Relaxed structures from a DFT study of C on Li's site in LiTaO3 (R3c)

They can include metastable forms and reference structures, such as a clean host or a free molecule. Learned potentials proposed many of the starting structures, and made any amorphous part.

A periodic cell (CLi37O114Ta38, charge +2, atomic moments summing to 0.7 μB), relaxed in r2SCAN:
190
Lattice="7.706 10.3812 4.6005 12.8434 -1.483 -4.6005 -5.1374 11.8642 -4.6005" pbc="T T T"
O 8.446 9.096 -7.816
O 8.648 11.327 -7.804
O 6.105 10.517 -7.442
Li 5.11 8.869 -6.881
Li 10.366 8.918 -6.829
Li 7.659 13.491 -6.808
Ta 10.285 5.962 -6.212
Ta 2.593 10.385 -6.203
Ta 10.254 14.868 -6.168
Ta 7.616 10.372 -6.096
O 9.617 7.484 -5.255
O 11.825 9.068 -5.25
O 9.334 10.176 -5.281
O 7.054 11.92 -5.252
O 9.241 13.482 -5.288
O 11.802 17.947 -5.255
O 12.223 3.019 -5.237
O 9.276 4.613 -5.243
O 6.791 5.729 -5.238
O 11.914 5.731 -5.228
O 4.499 7.473 -5.232
O 6.74 8.995 -5.216
O 1.57 9.065 -5.237
O -0.926 10.162 -5.24
O 4.23 10.171 -5.226
O 1.926 11.912 -5.234
O 12.194 11.92 -5.227
O 4.133 13.494 -5.238
O 6.784 14.616 -5.243
O 11.898 14.62 -5.225
O 9.597 16.36 -5.216
O -3.314 11.725 -4.982
Li 10.292 2.937 -4.606
Li 2.563 7.412 -4.586
Li 12.834 7.429 -4.582
Li 0.044 11.793 -4.594
Li 10.268 11.864 -4.584
Li 7.689 16.336 -4.572
Li 12.759 16.281 -4.587
Li 7.716 7.382 -4.542
Li 5.119 11.869 -4.541
C -4.304 11.693 -4.042
Ta -2.316 13.455 -3.986
Ta 15.332 17.662 -4.036
Ta 10.313 -0.053 -3.891
Ta 7.757 4.455 -3.935
Ta 12.829 4.459 -3.889
Ta 0.022 8.908 -3.891
Ta 5.1 8.889 -3.865
Ta 10.263 8.905 -3.889
Ta 2.554 13.315 -3.908
Ta 12.836 13.344 -3.871
Ta 7.721 13.384 -3.864
Ta 10.275 17.811 -3.889
O 5.777 1.533 -2.953
O 3.587 3.137 -2.95
O 10.903 10.442 -2.951
O 8.702 12.024 -2.95
O 6.149 16.458 -2.951
O 8.628 -0.218 -2.936
O 10.929 1.512 -2.921
O 8.709 3.121 -2.941
O 13.856 3.12 -2.949
O 11.19 4.233 -2.933
O 6.07 4.269 -2.937
O 3.212 5.997 -2.942
O 8.35 5.984 -2.943
O 13.48 5.979 -2.922
O 0.999 7.571 -2.935
O 6.129 7.578 -2.92
O 11.269 7.589 -2.941
O -1.636 8.702 -2.928
O 3.476 8.709 -2.919
O 8.62 8.691 -2.931
O 13.752 8.696 -2.925
O 0.648 10.443 -2.943
O 5.787 10.427 -2.942
O 16.049 10.427 -2.921
O -1.537 12.047 -2.942
O 3.574 12.024 -2.938
O 13.835 12.03 -2.923
O 6.069 13.135 -2.942
O 16.335 13.13 -2.927
O 0.925 13.162 -2.928
O 11.189 13.152 -2.922
O -1.879 14.886 -2.914
O 3.234 14.866 -2.948
O 8.378 14.884 -2.931
O 13.489 14.895 -2.943
O 1.006 16.459 -2.947
O 11.297 16.492 -2.943
O 16.417 16.525 -2.938
O 3.484 17.588 -2.933
O 8.629 17.589 -2.929
O 13.796 17.627 -2.917
O 10.922 19.33 -2.927
Li 7.711 1.457 -2.32
Li -0.007 5.919 -2.275
Li 10.279 5.939 -2.307
Li 15.409 5.948 -2.288
Li 5.123 5.974 -2.283
Li 2.559 10.39 -2.251
Li 7.704 10.381 -2.257
Li 12.832 10.39 -2.273
Li 5.168 14.804 -2.267
Li 10.295 14.848 -2.26
Li 15.413 14.825 -2.292
Li 7.766 19.26 -2.275
Li 0.034 14.853 -2.197
Ta 5.208 3.04 -1.68
Ta 5.18 20.602 -1.686
Ta 10.268 2.923 -1.615
Ta -0.003 2.95 -1.584
Ta 2.549 7.414 -1.579
Ta 7.694 7.412 -1.586
Ta 12.838 7.421 -1.587
Ta 17.971 7.407 -1.603
Ta 0.004 11.878 -1.579
Ta 5.137 11.854 -1.584
Ta 10.257 11.87 -1.591
Ta 15.413 11.854 -1.57
Ta 2.593 16.23 -1.641
Ta 7.703 16.329 -1.581
Ta 12.849 16.316 -1.586
O 4.184 1.583 -0.693
O 4.129 19.375 -0.681
O 1.623 20.424 -0.708
O 1.666 2.697 -0.611
O 6.786 2.756 -0.647
O 4.47 4.463 -0.635
O 9.611 4.475 -0.634
O 1.557 6.096 -0.629
O 6.688 6.078 -0.644
O 11.82 6.089 -0.647
O 4.203 7.186 -0.644
O 9.343 7.197 -0.623
O 14.474 7.219 -0.618
O 7.063 8.936 -0.615
O 12.17 8.938 -0.611
O 17.346 8.925 -0.609
O 1.912 8.951 -0.631
O 4.128 10.543 -0.631
O 9.253 10.547 -0.636
O 14.377 10.542 -0.624
O 19.475 10.613 -0.646
O 11.892 11.641 -0.62
O 17.027 11.644 -0.596
O 1.649 11.662 -0.631
O 6.782 11.651 -0.624
O 4.5 13.395 -0.638
O 9.626 13.398 -0.626
O 14.76 13.403 -0.634
O 1.554 14.975 -0.647
O 6.701 14.996 -0.641
O 11.843 15.001 -0.64
O 4.21 16.1 -0.635
O 9.355 16.11 -0.636
O 1.878 17.767 -0.623
O 7.06 17.848 -0.631
Li 10.236 8.9 -0.061
Li 7.676 4.442 -0.002
Li 2.532 4.499 0.001
Li 5.123 8.879 0.021
Li 15.409 8.918 0.023
Li 2.571 13.34 0.048
Li 12.828 13.334 -0.039
Li 7.702 13.353 0.024
Li 5.153 17.772 0.038
Ta 5.123 5.914 0.703
Ta 10.246 5.853 0.657
Ta 2.559 10.382 0.718
Ta 7.693 10.384 0.723
Ta 12.825 10.366 0.719
Ta 5.135 14.824 0.714
Ta 10.267 14.851 0.71
O 5.756 7.453 1.634
O 3.477 5.712 1.673
O 10.946 7.42 1.664
O 3.56 9.052 1.657
O 8.726 9.063 1.669
O 13.839 9.061 1.679
O 6.046 10.172 1.671
O 11.173 10.187 1.732
O 8.36 11.907 1.676
O 6.163 13.515 1.66
O 8.644 14.623 1.684
O 5.766 16.373 1.656
Li 10.288 11.919 2.084
Li 7.67 7.428 2.213
Li 5.138 11.874 2.338

A periodic cell (CLi15O48Ta16, charge +3), relaxed in r2SCAN:
80
Lattice="5.1374 -8.8982 0 -5.1374 -8.8982 0 -5.1374 -2.9661 -9.201" pbc="T T T"
Li -5.053 -11.947 -9.179
Li -2.522 -7.459 -9.132
Ta -5.255 -6.14 -8.675
Ta -7.388 -10.221 -8.595
Ta -5.144 -14.817 -8.489
Ta -2.525 -10.412 -8.457
C -9.181 -12.103 -8.435
O -4.176 -19.881 -7.778
O -4.428 -4.256 -7.804
O -4.078 -16.139 -7.553
O -6.765 -15.043 -7.502
O -1.606 -15.006 -7.483
O -4.5 -13.282 -7.53
O -6.711 -11.663 -7.523
O -4.204 -10.575 -7.511
O -6.958 -8.82 -7.488
O -1.925 -8.846 -7.51
O -4.137 -7.206 -7.539
O -1.571 -11.713 -7.416
Li -2.605 -13.357 -7.004
Li -5.041 -8.887 -6.775
Li -0.082 -8.658 -6.789
Li -7.515 -13.365 -6.737
Ta -2.579 -16.3 -6.155
Ta -5.113 -11.839 -6.183
Ta -2.603 -7.399 -6.194
Ta -0.153 -11.876 -6.015
O -3.627 -17.66 -5.289
O -3.548 -3.179 -5.286
O -3.278 -14.797 -5.188
O -0.992 -13.299 -5.189
O -6.154 -13.16 -5.247
O -3.475 -12.084 -5.187
O -5.76 -10.324 -5.199
O -0.716 -10.337 -5.167
O -3.618 -8.703 -5.23
O -6.098 -7.609 -5.175
O -0.958 -7.65 -5.199
O -3.219 -5.852 -5.249
Li -2.68 -10.332 -4.667
Li -0.112 -5.934 -4.72
Li -2.572 -1.497 -4.589
Li -5.087 -5.989 -4.519
Ta -2.607 -13.438 -3.911
Ta -5.166 -8.887 -3.86
Ta -2.579 -4.442 -3.884
Ta -0.018 -8.889 -3.842
O -1.531 -5.766 -2.967
O -1.956 -2.888 -2.981
O -1.663 -17.993 -2.912
O -1.583 -14.677 -2.891
O 0.947 -13.58 -2.895
O -4.224 -13.495 -2.874
O -1.853 -11.886 -2.924
O -4.09 -10.193 -2.913
O 0.982 -10.216 -2.929
O -4.489 -7.354 -2.923
O 0.701 -7.362 -2.933
O -1.649 -9.094 -2.838
Li -2.57 -7.36 -2.569
Li -5.197 -11.765 -2.44
Li 0.106 -11.92 -2.231
Li 2.626 -7.452 -2.205
Ta -2.516 -10.607 -1.713
Ta 0.099 -5.949 -1.69
Ta -0.017 -14.868 -1.56
Ta 2.57 -10.367 -1.592
O -3.595 -11.793 -0.676
O -0.933 -7.359 -0.699
O -0.938 -1.832 -0.687
O -1.052 -16.109 -0.609
O -0.603 -13.305 -0.615
O 1.522 -11.675 -0.649
O -0.976 -10.577 -0.591
O 1.957 -8.85 -0.598
O -3.474 -6.239 -0.565
O 1.615 -6.139 -0.595
O -0.771 -4.55 -0.589
O -3.401 -9.077 -0.342
Li 2.397 -13.314 -0.062

A periodic cell (CLi15O48Ta16, charge +1), relaxed in r2SCAN:
80
Lattice="5.1374 -8.8982 0 -5.1374 -8.8982 0 -5.1374 -2.9661 -9.201" pbc="T T T"
Li -5.182 -11.832 -9.19
Li -2.598 -7.438 -9.132
Ta -5.139 -14.812 -8.453
Ta -2.542 -10.38 -8.466
Ta -7.68 -10.215 -8.37
Ta -5.146 -5.907 -8.447
O -4.116 -16.142 -7.513
O -6.779 -15.02 -7.493
O -1.646 -15.02 -7.467
O -4.488 -13.281 -7.507
O -6.723 -11.667 -7.543
O -1.591 -11.679 -7.452
O -4.211 -10.571 -7.49
O -1.932 -8.837 -7.487
O -4.123 -7.245 -7.521
O -4.472 -4.422 -7.455
O -4.156 -19.408 -7.416
O -6.967 -8.8 -7.442
Li -7.693 -13.321 -6.871
Li -2.558 -13.309 -6.939
Li -5.044 -8.878 -6.828
Li -0.023 -8.87 -6.827
Ta -0.002 -11.859 -6.208
Ta -5.147 -11.836 -6.19
Ta -2.584 -7.387 -6.175
Ta -2.576 -16.287 -6.139
O -3.589 -17.603 -5.191
O -3.291 -14.779 -5.192
O -6.157 -13.167 -5.241
O -1.027 -13.181 -5.225
O -3.517 -12.063 -5.177
O -5.778 -10.309 -5.201
O -0.656 -10.324 -5.195
O -3.61 -8.706 -5.22
O -0.958 -7.619 -5.172
O -3.219 -5.868 -5.201
O -3.506 -3.147 -5.193
O -6.091 -7.593 -5.147
Li -2.604 -10.352 -4.877
Li 0.018 -14.795 -4.58
Li 2.556 -10.36 -4.545
Li -0.092 -5.934 -4.524
Ta -2.609 -13.429 -3.945
Ta -5.15 -8.889 -3.855
Ta -0.031 -8.908 -3.862
Ta -2.568 -4.401 -3.901
O -4.082 -10.256 -2.953
O -1.67 -17.995 -2.919
O -1.565 -14.677 -2.93
O -4.185 -13.54 -2.864
O 0.944 -13.541 -2.901
O -1.767 -11.916 -2.917
O 0.982 -10.212 -2.898
O 0.615 -7.372 -2.896
O -4.457 -7.337 -2.923
O -1.533 -5.72 -2.938
O -1.929 -2.887 -2.92
O -1.68 -9.091 -2.827
Li -2.518 -7.311 -2.473
Li 0.157 -11.892 -2.251
Li 2.532 -7.411 -2.243
Li -0.053 -3.005 -2.238
Ta -2.446 -10.649 -1.787
Ta -0.018 -14.775 -1.589
Ta 2.563 -10.355 -1.572
Ta -0.024 -5.942 -1.55
C -4.671 -8.9 -1.036
O -1.047 -16.021 -0.594
O -0.646 -13.247 -0.624
O -3.574 -11.685 -0.636
O 1.518 -11.673 -0.629
O -0.986 -10.538 -0.571
O 1.934 -8.829 -0.603
O -1.107 -7.277 -0.634
O -3.515 -6.159 -0.571
O 1.601 -6.144 -0.58
O -0.659 -4.423 -0.579
O -0.973 -1.795 -0.597
O -3.624 -8.935 -0.497
Li 2.553 -13.256 -0.032

A periodic cell (CLi15O48Ta16, charge +3), relaxed in HSE06:
80
Lattice="5.1374 -8.8982 0 -5.1374 -8.8982 0 -5.1374 -2.9661 -9.201" pbc="T T T"
Ta -5.137 -14.83 -8.49
Ta -2.622 -10.443 -8.393
Ta -7.733 -10.301 -8.392
Ta -5.054 -5.95 -8.398
O -1.621 -15.014 -7.55
O -1.911 -8.878 -7.557
O -4.113 -16.118 -7.518
O -6.765 -15.068 -7.523
O -4.527 -13.291 -7.527
O -6.734 -11.694 -7.546
O -4.216 -10.581 -7.48
O -7.054 -8.85 -7.483
O -4.134 -7.258 -7.48
O -4.166 -19.447 -7.364
O -1.623 -11.683 -7.361
O -4.481 -4.456 -7.369
Li -5.139 -17.781 -6.897
Li -7.686 -13.357 -6.906
Li -2.583 -13.361 -6.905
Li -5.136 -8.901 -6.821
Ta -2.584 -16.305 -6.183
Ta -5.136 -11.887 -6.181
Ta -2.546 -7.412 -6.182
Ta 0 -11.867 -6.14
O -5.774 -10.334 -5.255
O -3.566 -8.732 -5.251
O -3.586 -17.567 -5.179
O -3.208 -14.782 -5.198
O -6.137 -13.186 -5.197
O -3.54 -12.119 -5.175
O -6.062 -7.62 -5.25
O -0.923 -7.62 -5.193
O -3.14 -5.901 -5.183
O -0.987 -13.181 -5.12
O -0.64 -10.343 -5.125
O -3.503 -3.163 -5.117
Li -2.612 -10.417 -4.717
Li -7.709 -10.324 -4.714
Li -5.078 -5.958 -4.714
Li 0.004 -5.935 -4.511
Ta -2.569 -13.451 -3.895
Ta -5.138 -8.902 -3.936
Ta -0.087 -8.852 -3.897
Ta -2.482 -4.396 -3.897
O -1.652 -17.993 -2.97
O -4.134 -10.227 -2.965
O -4.483 -7.363 -2.969
O -4.175 -13.605 -2.877
O 0.963 -13.553 -2.873
O -1.933 -11.853 -2.875
O 0.982 -10.187 -2.869
O 0.577 -7.369 -2.88
O -1.541 -5.706 -2.871
O -1.577 -14.71 -2.823
O -1.672 -9.076 -2.824
O -1.882 -2.903 -2.83
Li -5.091 -11.95 -2.37
Li 2.473 -7.417 -2.372
Li -2.519 -7.334 -2.384
Li 0.003 -11.868 -2.295
Ta 0.128 -14.761 -1.702
Ta -2.569 -10.531 -1.706
Ta 2.448 -10.309 -1.704
Ta 0.002 -5.933 -1.517
O -0.628 -16.664 -0.589
O -0.585 -13.363 -0.609
O -3.598 -11.684 -0.599
O 1.606 -11.617 -0.603
O -1.008 -10.597 -0.603
C -5.135 -8.896 -0.574
O -3.844 -8.916 -0.587
O 1.967 -8.825 -0.608
O -1.08 -7.245 -0.603
O -3.492 -6.175 -0.597
O 1.676 -6.208 -0.599
O -0.595 -4.33 -0.611
O -0.662 -1.11 -0.59
Li -2.514 -13.42 -0.007
Li 2.61 -13.267 -0.009
Li -0.085 -8.907 -0.008

A periodic cell (CLi15O48Ta16, charge +2, net moment 1 μB), relaxed in HSE06:
80
Lattice="5.1374 -8.8982 0 -5.1374 -8.8982 0 -5.1374 -2.9661 -9.201" pbc="T T T"
Li -5.062 -11.933 -9.18
Li -2.524 -7.465 -9.153
C -9.443 -12.048 -8.609
Ta -7.466 -10.292 -8.557
Ta -5.223 -6.078 -8.62
Ta -5.136 -14.822 -8.487
Ta -2.527 -10.418 -8.458
O -4.187 -19.844 -7.779
O -4.433 -4.26 -7.804
O -4.087 -16.131 -7.533
O -6.749 -15.054 -7.505
O -1.601 -15.029 -7.479
O -4.496 -13.298 -7.522
O -6.665 -11.662 -7.505
O -4.192 -10.588 -7.506
O -7.032 -8.86 -7.481
O -1.943 -8.85 -7.511
O -4.131 -7.198 -7.522
O -1.597 -11.698 -7.407
Li -2.592 -13.363 -6.97
Li -7.569 -13.331 -6.821
Li -5.065 -8.898 -6.8
Li -0.078 -8.696 -6.808
Ta -2.579 -16.309 -6.154
Ta -5.107 -11.853 -6.18
Ta -2.596 -7.404 -6.193
Ta -0.095 -11.879 -6.078
O -3.617 -17.637 -5.258
O -3.53 -3.186 -5.267
O -3.237 -14.796 -5.191
O -0.975 -13.256 -5.204
O -6.147 -13.159 -5.242
O -3.477 -12.092 -5.185
O -5.737 -10.336 -5.196
O -0.653 -10.347 -5.206
O -3.601 -8.701 -5.221
O -0.957 -7.655 -5.202
O -6.097 -7.634 -5.186
O -3.203 -5.867 -5.24
Li -2.641 -10.348 -4.658
Li -0.083 -5.935 -4.699
Li -2.563 -1.5 -4.591
Li -5.101 -5.986 -4.532
Ta -2.588 -13.413 -3.901
Ta -5.154 -8.898 -3.859
Ta -2.577 -4.446 -3.892
Ta -0.019 -8.897 -3.847
O -1.963 -2.898 -2.98
O -1.645 -18.007 -2.911
O -1.564 -14.655 -2.907
O 0.955 -13.579 -2.906
O -4.204 -13.536 -2.881
O -1.897 -11.861 -2.914
O -4.1 -10.191 -2.904
O 0.985 -10.207 -2.925
O -1.644 -9.103 -2.855
O -4.501 -7.361 -2.922
O 0.666 -7.377 -2.92
O -1.54 -5.753 -2.949
Li -2.576 -7.36 -2.517
Li -5.189 -11.79 -2.42
Li 0.076 -11.912 -2.242
Li 2.618 -7.437 -2.224
Ta -2.534 -10.548 -1.656
Ta 0.072 -5.948 -1.661
Ta -0.001 -14.86 -1.562
Ta 2.571 -10.38 -1.592
O -3.581 -11.772 -0.667
O -0.978 -7.338 -0.675
O -0.96 -1.862 -0.693
O -1.081 -16.057 -0.622
O -0.588 -13.305 -0.615
O 1.537 -11.681 -0.64
O -0.948 -10.6 -0.605
O 1.972 -8.864 -0.596
O -3.481 -6.23 -0.587
O 1.591 -6.157 -0.593
O -0.712 -4.518 -0.578
O -3.308 -9.06 -0.332
Li 2.446 -13.328 -0.057

A periodic cell (CLi15O48Ta16, charge +1), relaxed in HSE06:
80
Lattice="5.1374 -8.8982 0 -5.1374 -8.8982 0 -5.1374 -2.9661 -9.201" pbc="T T T"
Li -2.592 -7.466 -9.164
Ta -5.15 -14.83 -8.486
Ta -2.565 -10.402 -8.488
Ta -5.166 -5.953 -8.482
Ta -7.648 -10.205 -8.377
O -6.738 -11.663 -7.557
O -4.109 -16.138 -7.541
O -6.779 -15.059 -7.522
O -1.646 -15.031 -7.488
O -4.525 -13.294 -7.538
O -1.613 -11.667 -7.454
O -4.228 -10.596 -7.518
O -1.954 -8.857 -7.52
O -6.953 -8.792 -7.455
O -4.133 -7.257 -7.539
O -4.502 -4.44 -7.512
O -4.136 -19.431 -7.442
Li -2.583 -13.318 -6.98
Li -0.028 -8.881 -6.875
Li -2.568 -4.458 -6.88
Li -5.036 -8.899 -6.845
Ta -2.578 -16.299 -6.152
Ta -5.159 -11.855 -6.209
Ta -0.022 -11.882 -6.217
Ta -2.584 -7.408 -6.205
O -6.172 -13.175 -5.262
O -1.042 -13.185 -5.252
O -3.587 -17.605 -5.217
O -3.295 -14.787 -5.223
O -3.533 -12.08 -5.208
O -5.777 -10.332 -5.22
O -0.64 -10.346 -5.219
O -3.615 -8.721 -5.242
O -0.965 -7.655 -5.208
O -6.106 -7.602 -5.162
O -3.216 -5.892 -5.239
O -3.531 -3.193 -5.226
Li -2.598 -10.372 -4.883
Li 0.004 -14.805 -4.602
Li 2.544 -10.399 -4.586
Li -0.112 -5.959 -4.577
Ta -2.631 -13.457 -3.965
Ta -5.142 -8.905 -3.875
Ta -0.03 -8.917 -3.88
Ta -2.581 -4.436 -3.924
O -1.567 -14.669 -2.973
O -1.812 -11.923 -2.958
O -1.558 -5.75 -2.963
O -1.971 -2.916 -2.96
O -1.63 -18.019 -2.902
O -4.202 -13.565 -2.892
O 0.931 -13.592 -2.937
O -4.107 -10.232 -2.927
O 0.994 -10.214 -2.932
O -1.669 -9.131 -2.871
O -4.494 -7.402 -2.885
O 0.598 -7.39 -2.916
Li -2.534 -7.359 -2.446
Li 0.149 -11.926 -2.294
Li 2.559 -7.418 -2.258
Li -0.07 -2.981 -2.278
Ta -2.472 -10.665 -1.802
Ta -0.027 -14.816 -1.6
Ta 2.564 -10.372 -1.596
Ta -0.036 -5.955 -1.581
O -1.151 -15.995 -0.677
O -0.63 -13.267 -0.655
O -3.579 -11.707 -0.657
O 1.507 -11.68 -0.655
O -1.129 -7.28 -0.659
O -0.977 -1.878 -0.67
O -1.003 -10.569 -0.603
O -3.526 -8.949 -0.584
O 1.939 -8.868 -0.609
O -3.545 -6.184 -0.568
O 1.545 -6.171 -0.587
O -0.673 -4.46 -0.594
C -4.614 -8.921 -0.182
Li 2.523 -13.258 -0.067
Li -0.051 -8.896 -0.015

A periodic cell (CLi15O48Ta16, charge +2, net moment 1 μB), relaxed in HSE06:
80
Lattice="5.1374 -8.8982 0 -5.1374 -8.8982 0 -5.1374 -2.9661 -9.201" pbc="T T T"
Li -7.663 -16.375 -9.194
Li -5.204 -11.866 -9.195
Li -7.665 -7.351 -9.195
Ta -5.136 -14.828 -8.473
Ta -2.596 -10.453 -8.408
Ta -7.752 -10.325 -8.409
Ta -5.061 -5.921 -8.409
O -1.624 -15.019 -7.553
O -1.916 -8.873 -7.556
O -4.112 -16.119 -7.511
O -6.766 -15.067 -7.517
O -4.525 -13.291 -7.518
O -6.727 -11.691 -7.545
O -4.195 -10.591 -7.488
O -7.075 -8.863 -7.49
O -4.138 -7.234 -7.486
O -4.181 -19.447 -7.379
O -1.613 -11.693 -7.375
O -4.473 -4.442 -7.384
Li -7.681 -13.362 -6.891
Li -2.588 -13.364 -6.889
Li 0.001 -8.876 -6.882
Li -5.137 -8.901 -6.794
Ta -2.57 -16.304 -6.167
Ta -5.141 -11.878 -6.167
Ta -2.553 -7.418 -6.169
Ta 0.003 -11.871 -6.147
O -3.589 -17.574 -5.184
O -3.194 -14.778 -5.199
O -6.145 -13.176 -5.193
O -3.53 -12.116 -5.181
O -5.76 -10.33 -5.241
O -3.574 -8.724 -5.237
O -6.064 -7.632 -5.236
O -0.927 -7.633 -5.192
O -3.144 -5.893 -5.19
O -0.98 -13.18 -5.123
O -0.641 -10.347 -5.129
O -3.504 -3.157 -5.121
Li -2.62 -10.411 -4.687
Li -7.696 -10.318 -4.686
Li -5.079 -5.971 -4.683
Li 0.005 -5.936 -4.508
Ta -2.562 -13.422 -3.88
Ta -5.136 -8.899 -3.86
Ta -0.063 -8.871 -3.878
Ta -2.511 -4.412 -3.881
O -1.695 -18.001 -2.997
O -4.105 -10.263 -2.992
O -4.465 -7.321 -2.999
O -4.18 -13.603 -2.882
O 0.96 -13.561 -2.86
O -1.941 -11.845 -2.864
O 0.991 -10.185 -2.857
O 0.584 -7.363 -2.886
O -1.539 -5.713 -2.875
O -1.582 -14.699 -2.825
O -1.662 -9.073 -2.828
O -1.887 -2.913 -2.834
Li -5.091 -11.946 -2.36
Li 2.479 -7.42 -2.363
Li -2.524 -7.337 -2.368
Li 0.003 -11.869 -2.299
Ta 0.093 -14.796 -1.664
Ta -2.578 -10.482 -1.665
Ta 2.496 -10.322 -1.665
Ta 0.003 -5.936 -1.517
C -5.133 -8.897 -0.866
O -0.627 -16.608 -0.664
O -3.79 -8.943 -0.664
O -0.709 -1.141 -0.666
O -0.592 -13.362 -0.596
O -3.6 -11.696 -0.604
O 1.605 -11.627 -0.591
O -0.999 -10.59 -0.59
O 1.96 -8.816 -0.613
O -1.071 -7.251 -0.605
O -3.479 -6.173 -0.603
O 1.682 -6.198 -0.603
O -0.602 -4.333 -0.615

A periodic cell (CLi15O48Ta16, charge +3), relaxed in DD-RSH-CAM:
80
Lattice="5.1374 -8.8982 0 -5.1374 -8.8982 0 -5.1374 -2.9661 -9.201" pbc="T T T"
Ta -5.137 -14.831 -8.493
Ta -2.624 -10.451 -8.389
Ta -7.74 -10.295 -8.387
Ta -5.045 -5.946 -8.393
O -1.608 -15.027 -7.551
O -1.928 -8.882 -7.557
O -4.102 -16.096 -7.516
O -6.752 -15.088 -7.52
O -4.551 -13.292 -7.524
O -6.727 -11.676 -7.547
O -4.206 -10.598 -7.474
O -7.074 -8.85 -7.476
O -4.124 -7.24 -7.475
O -4.16 -19.461 -7.357
O -1.616 -11.67 -7.356
O -4.495 -4.455 -7.364
Li -5.139 -17.784 -6.912
Li -7.688 -13.355 -6.92
Li -2.581 -13.361 -6.919
Li -5.136 -8.901 -6.826
Ta -2.586 -16.306 -6.181
Ta -5.136 -11.889 -6.176
Ta -2.545 -7.408 -6.179
Ta 0 -11.869 -6.134
O -5.757 -10.335 -5.256
O -3.574 -8.715 -5.251
O -3.595 -17.551 -5.177
O -3.186 -14.785 -5.192
O -6.148 -13.168 -5.19
O -3.55 -12.133 -5.173
O -6.072 -7.634 -5.249
O -0.934 -7.638 -5.187
O -3.122 -5.903 -5.18
O -0.993 -13.165 -5.112
O -0.624 -10.347 -5.118
O -3.513 -3.176 -5.109
Li -2.615 -10.419 -4.738
Li -7.71 -10.32 -4.736
Li -5.075 -5.959 -4.734
Li 0.004 -5.935 -4.513
Ta -2.567 -13.449 -3.892
Ta -5.138 -8.902 -3.939
Ta -0.086 -8.854 -3.893
Ta -2.483 -4.397 -3.893
O -1.64 -18.006 -2.97
O -4.128 -10.209 -2.965
O -4.502 -7.367 -2.968
O -4.164 -13.62 -2.874
O 0.975 -13.568 -2.866
O -1.954 -11.854 -2.867
O 0.99 -10.169 -2.863
O 0.56 -7.369 -2.876
O -1.532 -5.692 -2.869
O -1.57 -14.693 -2.817
O -1.662 -9.089 -2.818
O -1.898 -2.906 -2.823
Li -5.093 -11.957 -2.387
Li 2.47 -7.412 -2.388
Li -2.513 -7.333 -2.4
Li 0.002 -11.868 -2.309
Ta 0.134 -14.768 -1.702
Ta -2.579 -10.53 -1.706
Ta 2.453 -10.3 -1.705
Ta 0.001 -5.931 -1.515
O -0.624 -16.67 -0.585
O -0.565 -13.368 -0.609
O -3.606 -11.666 -0.598
O 1.599 -11.596 -0.603
O -1.023 -10.613 -0.603
C -5.135 -8.897 -0.581
O -3.849 -8.916 -0.583
O 1.986 -8.826 -0.605
O -1.087 -7.228 -0.599
O -3.502 -6.191 -0.595
O 1.666 -6.223 -0.595
O -0.577 -4.331 -0.606
O -0.66 -1.104 -0.586
Li -2.506 -13.433 -0.015
Li -0.102 -8.908 -0.016
Li -2.521 -4.355 -0.017

A periodic cell (CLi15O48Ta16, charge +2, net moment 1 μB), relaxed in DD-RSH-CAM:
80
Lattice="5.1374 -8.8982 0 -5.1374 -8.8982 0 -5.1374 -2.9661 -9.201" pbc="T T T"
Li -5.056 -11.933 -9.188
Li -2.52 -7.474 -9.16
C -9.425 -12.061 -8.609
Ta -7.467 -10.295 -8.562
Ta -5.22 -6.083 -8.62
Ta -5.137 -14.822 -8.486
Ta -2.525 -10.416 -8.453
O -4.175 -19.874 -7.777
O -4.437 -4.257 -7.806
O -4.08 -16.11 -7.529
O -6.739 -15.071 -7.499
O -1.589 -15.04 -7.477
O -4.51 -13.294 -7.523
O -6.649 -11.642 -7.498
O -4.177 -10.604 -7.499
O -7.057 -8.863 -7.481
O -1.958 -8.847 -7.507
O -4.122 -7.185 -7.518
O -1.586 -11.685 -7.404
Li -2.593 -13.36 -6.988
Li -7.561 -13.331 -6.828
Li -5.064 -8.903 -6.804
Li -0.09 -8.664 -6.806
Ta -2.575 -16.314 -6.157
Ta -5.109 -11.849 -6.177
Ta -2.599 -7.404 -6.194
Ta -0.095 -11.875 -6.071
O -3.627 -17.613 -5.253
O -3.54 -3.201 -5.265
O -3.217 -14.795 -5.189
O -0.988 -13.237 -5.198
O -6.156 -13.15 -5.244
O -3.486 -12.106 -5.182
O -5.717 -10.335 -5.189
O -0.636 -10.343 -5.201
O -3.612 -8.686 -5.219
O -0.966 -7.667 -5.202
O -6.105 -7.648 -5.183
O -3.19 -5.868 -5.238
Li -2.648 -10.348 -4.67
Li -0.087 -5.936 -4.713
Li -2.562 -1.5 -4.596
Li -5.102 -5.984 -4.54
Ta -2.591 -13.415 -3.899
Ta -5.155 -8.897 -3.859
Ta -2.579 -4.444 -3.894
Ta -0.02 -8.897 -3.847
O -1.98 -2.897 -2.981
O -1.635 -18.022 -2.905
O -1.555 -14.638 -2.909
O -4.201 -13.556 -2.881
O 0.961 -13.591 -2.906
O -1.919 -11.858 -2.905
O -4.095 -10.173 -2.897
O 0.993 -10.19 -2.922
O -1.64 -9.118 -2.86
O -4.513 -7.359 -2.921
O 0.645 -7.378 -2.912
O -1.535 -5.738 -2.949
Li -2.573 -7.358 -2.545
Li -5.193 -11.788 -2.43
Li 0.08 -11.915 -2.247
Li 2.624 -7.44 -2.229
Ta -2.539 -10.556 -1.654
Ta 0.074 -5.948 -1.658
Ta -0.001 -14.856 -1.56
Ta 2.569 -10.381 -1.594
O -3.59 -11.769 -0.669
O -0.989 -7.324 -0.678
O -0.972 -1.892 -0.697
O -1.097 -16.033 -0.624
O -0.568 -13.3 -0.615
O 1.525 -11.667 -0.641
O -0.959 -10.613 -0.602
O 1.996 -8.866 -0.59
O -3.492 -6.24 -0.589
O 1.579 -6.177 -0.589
O -0.692 -4.52 -0.569
O -3.289 -9.072 -0.311
Li 2.44 -13.325 -0.069
